Relaxed structures: MnO

The outermost plane of Mn on both faces of a (001) film of MnO was replaced by Co, Ni or Cu. The film has 10 atoms in its cell. They relaxed, at the in-plane lattice that an earlier step gave it.

A (001) film of MnO, about 11 Å thick, spin-polarized, not the ground state, relaxed in PBE (VASP):
10
Lattice="3.1443 0 0 0 3.1443 0 0 0 21.8915" pbc="T T F"
O 0 0 6.452
Mn 1.572 1.572 6.461
Mn 0 0 8.683
O 1.572 1.572 8.677
O 0 0 10.946
Mn 1.572 1.572 10.946
Mn 0 0 13.208
O 1.572 1.572 13.214
O 0 0 15.44
Mn 1.572 1.572 15.431

A (001) film of MnO, about 11 Å thick, with Co for the outermost Mn, spin-polarized, relaxed in PBE (VASP):
10
Lattice="3.1443 0 0 0 3.1443 0 0 0 21.9882" pbc="T T F"
O 0 0 6.782
Co 1.572 1.572 6.826
Mn 0 0 8.761
O 1.572 1.572 9
O 0 0 10.994
Mn 1.572 1.572 10.994
O 1.572 1.572 12.988
Mn 0 0 13.228
O 0 0 15.206
Co 1.572 1.572 15.162

A (001) film of MnO, about 11 Å thick, with Ni for the outermost Mn, spin-polarized, relaxed in PBE (VASP):
10
Lattice="3.1443 0 0 0 3.1443 0 0 0 21.9882" pbc="T T F"
Ni 1.572 1.572 6.692
O 0 0 6.768
Mn 0 0 8.727
O 1.572 1.572 9.043
O 0 0 10.994
Mn 1.572 1.572 10.994
O 1.572 1.572 12.945
Mn 0 0 13.261
O 0 0 15.22
Ni 1.572 1.572 15.296

A (001) film of MnO, about 11 Å thick, with Cu for the outermost Mn, spin-polarized, relaxed in PBE (VASP):
10
Lattice="3.1443 0 0 0 3.1443 0 0 0 21.9882" pbc="T T F"
Cu 1.572 1.572 6.587
O 0 0 6.753
Mn 0 0 8.703
O 1.572 1.572 9.058
O 0 0 10.994
Mn 1.572 1.572 10.994
O 1.572 1.572 12.93
Mn 0 0 13.285
O 0 0 15.236
Cu 1.572 1.572 15.401
